Computed properties of Pb4SiGe (P4/mmm)

This crystal was built from Mg4SiGe (P4/mmm) by replacing Mg by Pb.

The geometry is from PBE (VASP, 500 eV cutoff) under symmetry constraints. Values from the machine-learned potential PET-OMat-S and TPSS (VASP) follow a separate relaxation.

Computing times, on virtual CPUs of a shared server
Method | k-points | One run
PBE (VASP) | 8×8×6 | 4.1 min on 1 CPU
TPSS (VASP) | 8×8×6 | 3.3 min on 2 CPUs
PET-OMat-S | n/a | under 1 s on 1 CPU
One run is the wall time to compute the 6-atom cell from scratch, at fixed geometry with those k-points, plus any analysis of its bands, orbitals and charges, which differs between methods.

The density of states is a broadened average over interpolated bands, and can be 20% or more from the value at the Fermi level itself.

data_Pb4SiGe
_symmetry_space_group_name_H-M 'P4/mmm'
_symmetry_Int_Tables_number 123
_cell_length_a 5.074
_cell_length_b 5.074
_cell_length_c 7.158
_cell_angle_alpha 90
_cell_angle_beta 90
_cell_angle_gamma 90
loop_
_atom_site_label
_atom_site_fract_x
_atom_site_fract_y
_atom_site_fract_z
Pb1 0 0.5 0.2567
Si1 0.5 0.5 0.5
Ge1 0 0 0

At 0 K, PET-OMat-S finds almost no stiffness against one strain. In PBE it is unstable against its elements.

Property | Method and value
Formation energy (eV/atom) | PBE gives 0.218, PET-OMat-S gives 0.237, TPSS gives 0.258
Volume per atom (Å³) | PBE gives 30.71, PET-OMat-S gives 31.63, TPSS gives 30.07
Density of states at E_F (states/eV per atom) | PBE gives 0.32, TPSS gives 0.31

It has no band gap in PBE.